Relaxed structures: InBPSb

Biaxial strain was applied to InBPSb in the (0001) plane. Positive strain is tensile. Indices refer to the conventional cell of the ordered crystal (R3m). The atoms and the rest of the lattice relaxed, so that the only stress is the imposed one.

InBPSb (R3m), relaxed in r2SCAN+rVV10 (VASP):
{"group": "R3m", "cell": {"a": 3.916, "c": 19.632}, "sites": [["B", "3a", 0, 0, 0.491], ["In", "3a", 0, 0, 0.0052], ["P", "3a", 0, 0, 0.3915], ["Sb", "3a", 0, 0, 0.8623]]}

InBPSb (R3m), relaxed in vdW-DF-C09 (SIESTA):
{"group": "R3m", "cell": {"a": 3.94, "c": 19.738}, "sites": [["B", "3a", 0, 0, 0.5085], ["In", "3a", 0, 0, 0.995], ["P", "3a", 0, 0, 0.6087], ["Sb", "3a", 0, 0, 0.1378]]}

InBPSb (R3m), -1.5% biaxial strain in the (0001) plane, relaxed in PBEsol (Quantum ESPRESSO):
{"group": "R3m", "cell": {"a": 3.841, "c": 19.693}, "sites": [["B", "3a", 0, 0, 0.5087], ["In", "3a", 0, 0, 0.9959], ["P", "3a", 0, 0, 0.6076], ["Sb", "3a", 0, 0, 0.1378]]}

InBPSb (R3m), -1.5% biaxial strain in the (0001) plane, relaxed in r2SCAN+rVV10 (VASP):
{"group": "R3m", "cell": {"a": 3.857, "c": 19.744}, "sites": [["B", "3a", 0, 0, 0.491], ["In", "3a", 0, 0, 0.0044], ["P", "3a", 0, 0, 0.3922], ["Sb", "3a", 0, 0, 0.8624]]}

InBPSb (R3m), -1.5% biaxial strain in the (0001) plane, relaxed in vdW-DF-C09 (SIESTA):
{"group": "R3m", "cell": {"a": 3.881, "c": 19.857}, "sites": [["B", "3a", 0, 0, 0.5085], ["In", "3a", 0, 0, 0.9959], ["P", "3a", 0, 0, 0.608], ["Sb", "3a", 0, 0, 0.1376]]}

InBPSb (R3m), +1.5% biaxial strain in the (0001) plane, relaxed in PBEsol (Quantum ESPRESSO):
{"group": "R3m", "cell": {"a": 3.958, "c": 19.459}, "sites": [["B", "3a", 0, 0, 0.5087], ["In", "3a", 0, 0, 0.9941], ["P", "3a", 0, 0, 0.609], ["Sb", "3a", 0, 0, 0.1382]]}

InBPSb (R3m), +1.5% biaxial strain in the (0001) plane, relaxed in r2SCAN+rVV10 (VASP):
{"group": "R3m", "cell": {"a": 3.975, "c": 19.522}, "sites": [["B", "3a", 0, 0, 0.4909], ["In", "3a", 0, 0, 0.0061], ["P", "3a", 0, 0, 0.3908], ["Sb", "3a", 0, 0, 0.8621]]}

InBPSb (R3m), +1.5% biaxial strain in the (0001) plane, relaxed in vdW-DF-C09 (SIESTA):
{"group": "R3m", "cell": {"a": 4.0, "c": 19.626}, "sites": [["B", "3a", 0, 0, 0.5085], ["In", "3a", 0, 0, 0.9942], ["P", "3a", 0, 0, 0.6093], ["Sb", "3a", 0, 0, 0.138]]}

InBPSb (R3m), +3% biaxial strain in the (0001) plane, relaxed in PBEsol (Quantum ESPRESSO):
{"group": "R3m", "cell": {"a": 4.016, "c": 19.35}, "sites": [["B", "3a", 0, 0, 0.5087], ["In", "3a", 0, 0, 0.9933], ["P", "3a", 0, 0, 0.6096], ["Sb", "3a", 0, 0, 0.1383]]}

InBPSb (R3m), +3% biaxial strain in the (0001) plane, relaxed in r2SCAN+rVV10 (VASP):
{"group": "R3m", "cell": {"a": 4.034, "c": 19.418}, "sites": [["B", "3a", 0, 0, 0.5091], ["In", "3a", 0, 0, 0.9931], ["P", "3a", 0, 0, 0.6098], ["Sb", "3a", 0, 0, 0.138]]}

InBPSb (R3m), +3% biaxial strain in the (0001) plane, relaxed in vdW-DF-C09 (SIESTA):
{"group": "R3m", "cell": {"a": 4.059, "c": 19.518}, "sites": [["B", "3a", 0, 0, 0.4915], ["In", "3a", 0, 0, 0.0066], ["P", "3a", 0, 0, 0.39], ["Sb", "3a", 0, 0, 0.8618]]}

InBPSb (R3m), +3% biaxial strain in the (0001) plane, other dimensions held, relaxed in PBEsol (Quantum ESPRESSO):
{"group": "R3m", "cell": {"a": 4.016, "c": 19.574}, "sites": [["B", "3a", 0, 0, 0.5091], ["In", "3a", 0, 0, 0.9934], ["P", "3a", 0, 0, 0.6092], ["Sb", "3a", 0, 0, 0.1383]]}

InBPSb (R3m), +3% biaxial strain in the (0001) plane, other dimensions held, relaxed in r2SCAN+rVV10 (VASP):
{"group": "R3m", "cell": {"a": 4.034, "c": 19.632}, "sites": [["B", "3a", 0, 0, 0.5094], ["In", "3a", 0, 0, 0.9932], ["P", "3a", 0, 0, 0.6094], ["Sb", "3a", 0, 0, 0.1379]]}

InBPSb (R3m), +3% biaxial strain in the (0001) plane, other dimensions held, relaxed in vdW-DF-C09 (SIESTA):
{"group": "R3m", "cell": {"a": 4.059, "c": 19.738}, "sites": [["B", "3a", 0, 0, 0.4912], ["In", "3a", 0, 0, 0.0064], ["P", "3a", 0, 0, 0.3904], ["Sb", "3a", 0, 0, 0.8619]]}
